Tetragonal BaZn2B2 from first principles

BaZn2B2 was built from BaIr2B2 (I4/mmm) by replacing Ir by Zn.

Structure relaxed by PBE in the program VASP. Relaxed separately: the machine-learned potential PET-OMat-S.

Computing times, on virtual CPUs of a shared server
Method | k-points | One run
PBE (VASP) | 10×10×10 | not given
MS2 (GPAW) | 10×10×10 | 10 min on 2 CPUs
PET-OMat-S | n/a | under 1 s on 1 CPU
One run is the wall time to compute the 5-atom cell from scratch, at fixed geometry with those k-points, plus any analysis of its bands, orbitals and charges, which differs between methods.

The plasma energy is the unscreened one, from the bands' slopes on the Fermi surface, which was sampled on a fine grid of its own, and not on the k-mesh. It is not the plasmon's energy, which is shifted by transitions between bands. Among metals that have been measured, Drude fits to optical data mostly come within 10% of such values for simple and noble metals. They are up to about 40% lower for transition metals and their compounds, and lower still for strongly correlated ones. The mean over directions is a root mean square, and can be far from the value in any one direction: here the values in the basal plane and along c differ by a factor of up to 1.7. The product ρλ of resistivity and mean free path follows from the Fermi surface alone, which was sampled on a fine grid of its own, and not on the k-mesh. It assumes one mean free path λ for all electrons, and gives neither ρ nor λ by itself. The smaller it is, the less resistivity a thin film's or wire's surfaces add. As a guide to real films it is rough: among metals that have been measured, fits to resistivity against thickness match it for some, and are larger for most, at times tenfold. The mean over directions is a harmonic one, and can be far from the value in any one direction: here the values in the basal plane and along c differ by a factor of up to 2.5.

The crystal is tetragonal (I4/mmm). Its primitive cell in POSCAR format:
BaZn2B2
1.0
0 -3.8849 0
-3.8849 0 0
1.9425 -1.9425 -5.7505
B Ba Zn
2 1 2
Direct
0.6576 0.3424 0.6849
0.3424 0.6576 0.3151
0 0 0
0.25 0.25 0.5
0.75 0.75 0.5

At 0 K, PBE finds no imaginary vibration at the zone centre. In PBE it is unstable against its elements.

Formation energy (eV/atom): PBE gives 0.378, PET-OMat-S gives 0.406
Volume per atom (Å³): PBE gives 17.36, PET-OMat-S gives 17.40
Drude plasma energy (mean over directions), in eV: PBE gives 4.83
Resistivity times mean free path, ρλ (mean over directions), in 10⁻¹⁶ Ω m²: PBE gives 13.6

It has no band gap in PBE, and the states at the Fermi level are mainly B p and Zn p.